Relaxed structures: Lu2S3

In Lu2S3, a fraction x of the S atoms was replaced by O. Every composition used one cell of 10 atoms with 6 of these sites, and the atoms and the lattice relaxed.

Lu2S3 (R-3c), relaxed in PBEsol+D3 (SIESTA):
{"group": "R-3c", "cell": {"a": 6.654, "c": 17.749}, "sites": [["Lu", "12c", 0, 0, 0.1498], ["S", "18e", 0, 0.3038, 0.25]]}

Lu4S5O (C2), relaxed in PBEsol (our DFT code):
{"group": "C2", "cell": {"a": 11.366, "b": 6.39, "c": 6.717, "beta": 120.27}, "sites": [["Lu", "4c", 0.0875, 0.2262, 0.8278], ["Lu", "4c", 0.1075, 0.769, 0.2848], ["O", "2a", 0, 0.0389, 0], ["S", "2b", 0, 0.9459, 0.5], ["S", "4c", 0.1465, 0.4001, 0.482], ["S", "4c", 0.1536, 0.6123, 0.9744]]}

Lu2SO2 (Ima2), relaxed in PBEsol (our DFT code):
{"group": "Ima2", "cell": {"a": 9.511, "b": 5.805, "c": 5.806}, "sites": [["Lu", "4a", 0, 0, 0.0669], ["Lu", "4b", 0.25, 0.6056, 0.0811], ["O", "8c", 0.0959, 0.7302, 0.8211], ["S", "4b", 0.25, 0.1643, 0.9597]]}

Lu2SO2 (Ima2), relaxed in PBEsol+D3 (SIESTA):
{"group": "Ima2", "cell": {"a": 9.45, "b": 5.812, "c": 5.8}, "sites": [["Lu", "4a", 0, 0, 0.0671], ["Lu", "4b", 0.25, 0.6035, 0.0808], ["O", "8c", 0.0955, 0.7308, 0.8218], ["S", "4b", 0.25, 0.1655, 0.9585]]}

Lu4SO5 (C2), relaxed in r2SCAN (our DFT code):
{"group": "C2", "cell": {"a": 9.992, "b": 5.863, "c": 6.512, "beta": 127.35}, "sites": [["Lu", "4c", 0.1039, 0.2621, 0.8469], ["Lu", "4c", 0.1273, 0.7253, 0.3064], ["O", "2a", 0, 0.0621, 0], ["O", "4c", 0.1398, 0.4054, 0.4774], ["O", "4c", 0.1472, 0.6093, 0.0041], ["S", "2b", 0, 0.9338, 0.5]]}

Lu4SO5 (C2), relaxed in PBEsol (our DFT code):
{"group": "C2", "cell": {"a": 9.945, "b": 5.839, "c": 6.468, "beta": 127.4}, "sites": [["Lu", "4c", 0.1043, 0.2618, 0.8476], ["Lu", "4c", 0.1278, 0.7251, 0.3073], ["O", "2a", 0, 0.061, 0], ["O", "4c", 0.1392, 0.4058, 0.4789], ["O", "4c", 0.147, 0.6096, 0.0038], ["S", "2b", 0, 0.9343, 0.5]]}

Lu2O3 (R-3c), relaxed in r2SCAN (our DFT code):
{"group": "R-3c", "cell": {"a": 5.631, "c": 14.851}, "sites": [["Lu", "12c", 0, 0, 0.1426], ["O", "18e", 0, 0.2946, 0.75]]}
